Li6Cr2O7 (P21/c)

The starting structure is Materials Project mp-770694.

Method
VASP relaxed the atoms and the lattice in PBE+U, with PBE PAW potentials (Li_sv, O, Cr_pv), a 520 eV cutoff, Gaussian smearing of 0.05 eV, U = 3.7 eV on Cr d and 5×4×3 k-points along the computed cell's own vectors. r2SCAN was run once at that geometry, with no U, from the same starting spins. Its potential for Cr has the 3p shell in the core. The spins are collinear and spin–orbit coupling is left out, so no moment has an orbital part. An atom's moment is the part within a sphere round it, so the atoms' moments needn't add up to the cell's. In a test, such moments on V to Ni lay typically 0.2 to 0.4 μB from measured ordered moments. In a test, a search of spin orders like the one below ended with antiparallel spins for three in four known antiferromagnets, and with parallel ones for seven in eight ferromagnets.

Computing times, on virtual CPUs of a shared Intel Xeon server
Method | k-points | Work | Runs | Total CPU time
PBE+U (VASP) | 5×4×3 | 1 cell of 30 atoms, relaxed | 8 | 4.8 h
r2SCAN (VASP) | 5×4×3 | 1 cell of 30 atoms, fixed geometry | 1 | 81 min
A total includes any relaxation, mostly from another method's geometry, and further runs for band edges, spin states, other properties or references, whose cells and meshes can differ.

The PBE+U formation energy is against the pure elements, each relaxed by the same method but with no U on Cr. It includes the fitted corrections of Wang et al. (2021) that the Materials Project uses: −0.687 eV for each O and −1.999 eV for each Cr. In a test on known compounds, such values lay typically 0.05 eV per atom from measured enthalpies, and over 0.18 in one case of ten. It doesn't show whether the crystal is stable against other compounds.

Structure
The crystal is monoclinic (P21/c). Its 30-atom cell in fractional coordinates:
a, b, c = 5.037, 5.781, 9.777 Å; α, β, γ = 90°, 110.55°, 90°
Li 0.2294 0.7243 0.3636
Li 0.2339 0.276 0.3661
Li 0.8029 0.0002 0.3679
Li 0.7661 0.776 0.1338
Li 0.7706 0.2243 0.1364
Li 0.1971 0.5002 0.1321
Li 0.8029 0.4998 0.8679
Li 0.2294 0.7757 0.8636
Li 0.2339 0.224 0.8662
Li 0.1971 0.9998 0.6321
Li 0.7661 0.724 0.6338
Li 0.7706 0.2757 0.6364
O 0.5 0.5 0.5
O 0.9873 0.726 0.4964
O 0.9474 0.5003 0.2461
O 0.0526 0.0003 0.2539
O 0.5078 0.2496 0.2573
O 0.4922 0.7496 0.2427
O 0.0127 0.226 0.0036
O 0.9873 0.774 0.9964
O 0.5 0 0
O 0.5078 0.2504 0.7573
O 0.4922 0.7504 0.7427
O 0.9474 0.9997 0.7461
O 0.0526 0.4997 0.7539
O 0.0127 0.274 0.5036
Cr 0.7408 0.4986 0.3673
Cr 0.2592 0.9986 0.1327
Cr 0.7408 0.0014 0.8673
Cr 0.2592 0.5014 0.6327

Spin moments in μB, in the same order of atoms:
PBE+U: 0.00 0.00 0.00 0.00 0.00 0.00 0.00 0.00 0.00 0.00 0.00 0.00 −0.02 −0.04 −0.04 0.04 −0.02 0.02 0.04 0.04 0.02 0.02 −0.02 0.04 −0.04 −0.04 2.08 −2.08 −2.08 2.08
r2SCAN: 0.00 0.00 0.00 0.00 0.00 0.00 0.00 0.00 0.00 0.00 0.00 0.00 0.00 0.03 0.03 −0.03 0.03 −0.03 −0.03 −0.03 0.00 −0.03 0.03 −0.03 0.03 0.03 −1.99 1.99 1.99 −1.99

Results
Net spin moment of the 30-atom cell: PBE+U gives 0.00 μB, r2SCAN gives 0.01 μB
Formation energy: PBE+U gives −2.197 eV/atom
Volume: PBE+U gives 8.89 Å³ per atom

In PBE+U the state given has antiparallel spins that cancel, and a gap at the computed k-points. Its spins started with sizes of 4 μB on Cr. The crystal was first relaxed from a start with parallel spins, and two other patterns of signs were then tried at that geometry. The lower lay 15 meV per atom of Cr below the first state, so it was relaxed in its turn and is the one given. The first had parallel spins, with a net moment of 8.00 μB for this cell. An order that wasn't tried may lie lower. The relaxation kept the symmetry of the atoms and their starting spins. Any distortions of under 0.02 Å were then averaged out.